Relaxed structures: La3RhAl3Sn2

In La3RhAl3Sn2, one Sn atom in 6 was replaced by Ge, In or Sb. All runs used one cell of 27 atoms, in which the atoms and the lattice relaxed.

La3RhAl3Sn2 (P31m), relaxed in r2SCAN:
{"group": "P31m", "cell": {"a": 7.53, "c": 4.541}, "sites": [["Al", "3c", 0, 0.2121, 0.5], ["La", "3c", 0, 0.6069, 0.9999], ["Rh", "1a", 0, 0, 0.0003], ["Sn", "2b", "1/3", "2/3", 0.5]]}

La3RhAl3Sn2 (P31m), relaxed in PBEsol:
{"group": "P31m", "cell": {"a": 7.432, "c": 4.491}, "sites": [["Al", "3c", 0, 0.2156, 0.5], ["La", "3c", 0, 0.6057, 0.9999], ["Rh", "1a", 0, 0, 0.0003], ["Sn", "2b", "1/3", "2/3", 0.5]]}

La3RhAl3Sn2 (P31m), relaxed in r2SCAN+SOC:
{"group": "P31m", "cell": {"a": 7.531, "c": 4.539}, "sites": [["Al", "3c", 0, 0.212, 0.5], ["La", "3c", 0, 0.6068, 0.9999], ["Rh", "1a", 0, 0, 0.0003], ["Sn", "2b", "1/3", "2/3", 0.5]]}

Ge substituting for Sn in La3RhAl3Sn2 (P31m), 1 in 6, relaxed in r2SCAN:
{"group": "R3", "cell": {"a": 12.981, "c": 13.547}, "sites": [["Al", "9b", 0.0705, 0.4755, 0.1657], ["Al", "9b", 0.0706, 0.4747, 0.8339], ["Al", "9b", 0.0708, 0.4756, 0.5005], ["Ge", "3a", 0, 0, 0.4996], ["La", "9b", 0.1977, 0.1295, 0.6622], ["La", "9b", 0.1982, 0.1298, 0.3377], ["La", "9b", 0.2019, 0.131, 0.0002], ["Rh", "9b", 0.0013, 0.3335, 0.3333], ["Sn", "3a", 0, 0, 0.1672], ["Sn", "3a", 0, 0, 0.8331], ["Sn", "9b", 0.0011, 0.6646, 0.5]]}

Ge substituting for Sn in La3RhAl3Sn2 (P31m), 1 in 6, relaxed in PBEsol:
{"group": "R3", "cell": {"a": 12.81, "c": 13.408}, "sites": [["Al", "9b", 0.0715, 0.4771, 0.8336], ["Al", "9b", 0.0717, 0.2615, 0.834], ["Al", "9b", 0.0725, 0.2601, 0.4991], ["Ge", "3a", 0, 0, 0.4997], ["La", "9b", 0.1973, 0.1298, 0.6627], ["La", "9b", 0.1978, 0.13, 0.3372], ["La", "9b", 0.2019, 0.1314, 0.0002], ["Rh", "9b", 0.0014, 0.3335, 0.3333], ["Sn", "3a", 0, 0, 0.1667], ["Sn", "3a", 0, 0, 0.8336], ["Sn", "9b", 0.0008, 0.6648, 0.5]]}

In substituting for Sn in La3RhAl3Sn2 (P31m), 1 in 6, relaxed in r2SCAN:
{"group": "R3", "cell": {"a": 13.046, "c": 13.643}, "sites": [["Al", "9b", 0.0677, 0.2629, 0.8334], ["Al", "9b", 0.0701, 0.4746, "5/6"], ["Al", "9b", 0.0707, 0.2588, 0.4999], ["In", "3a", 0, 0, 0.4999], ["La", "9b", 0.2022, 0.738, 0.6668], ["La", "9b", 0.2023, 0.1307, 0.6668], ["La", "9b", 0.2024, 0.1307, 0.3331], ["Rh", "9b", 0.0005, 0.3326, 0], ["Sn", "3a", 0, 0, 0.1666], ["Sn", "3a", 0, 0, 0.8334], ["Sn", "9b", 0.0005, 0.6668, 0.1667]]}

In substituting for Sn in La3RhAl3Sn2 (P31m), 1 in 6, relaxed in PBEsol:
{"group": "R3", "cell": {"a": 12.87, "c": 13.489}, "sites": [["Al", "9b", 0.0698, 0.2616, 0.4997], ["Al", "9b", 0.0717, 0.2588, 0.1667], ["Al", "9b", 0.0718, 0.2614, 0.8336], ["In", "3a", 0, 0, 0.1665], ["La", "9b", 0.2016, 0.1311, 0.6667], ["La", "9b", 0.2018, 0.7377, 0.6669], ["La", "9b", 0.2019, 0.7375, 0.9997], ["Rh", "9b", 0.0004, 0.3328, 0.6667], ["Sn", "3a", 0, 0, 0.4993], ["Sn", "3a", 0, 0, 0.8341], ["Sn", "9b", 0.0002, 0.6662, 0.1667]]}

Sb substituting for Sn in La3RhAl3Sn2 (P31m), 1 in 6, relaxed in r2SCAN:
{"group": "R3", "cell": {"a": 13.072, "c": 13.588}, "sites": [["Al", "9b", 0.0621, 0.4672, 0.8333], ["Al", "9b", 0.069, 0.2614, 0.8333], ["Al", "9b", 0.0716, 0.4792, 0.1665], ["La", "9b", 0.2014, 0.1305, 0.6666], ["La", "9b", 0.2019, 0.7381, 0.668], ["La", "9b", 0.2024, 0.7387, 0.999], ["Rh", "9b", 0.0003, 0.3334, 0.6665], ["Sb", "3a", 0, 0, 0.1668], ["Sn", "3a", 0, 0, 0.4989], ["Sn", "3a", 0, 0, 0.8345], ["Sn", "9b", 0.0006, 0.6659, 0.1667]]}

Sb substituting for Sn in La3RhAl3Sn2 (P31m), 1 in 6, relaxed in PBEsol:
{"group": "R3", "cell": {"a": 12.889, "c": 13.442}, "sites": [["Al", "9b", 0.0654, 0.4715, 0.8334], ["Al", "9b", 0.0711, 0.2609, 0.8331], ["Al", "9b", 0.0725, 0.4802, 0.1667], ["La", "9b", 0.2014, 0.1313, 0.6666], ["La", "9b", 0.2017, 0.737, 0.6675], ["La", "9b", 0.202, 0.7376, 0.9994], ["Rh", "9b", 0.0002, 0.3334, 0.6665], ["Sb", "3a", 0, 0, 0.1669], ["Sn", "3a", 0, 0, 0.4995], ["Sn", "3a", 0, 0, 0.8338], ["Sn", "9b", 0.0002, 0.6663, 0.1667]]}

Sb substituting for Sn in La3RhAl3Sn2 (P31m), 1 in 6, relaxed in r2SCAN+SOC:
{"group": "R3", "cell": {"a": 13.072, "c": 13.583}, "sites": [["Al", "9b", 0.0621, 0.4672, 0.8334], ["Al", "9b", 0.069, 0.2614, 0.8333], ["Al", "9b", 0.0716, 0.4792, 0.1665], ["La", "9b", 0.2014, 0.1305, 0.6665], ["La", "9b", 0.2019, 0.7381, 0.668], ["La", "9b", 0.2024, 0.7387, 0.999], ["Rh", "9b", 0.0003, 0.3334, 0.6665], ["Sb", "3a", 0, 0, 0.1668], ["Sn", "3a", 0, 0, 0.4988], ["Sn", "3a", 0, 0, 0.8345], ["Sn", "9b", 0.0006, 0.6659, 0.1667]]}
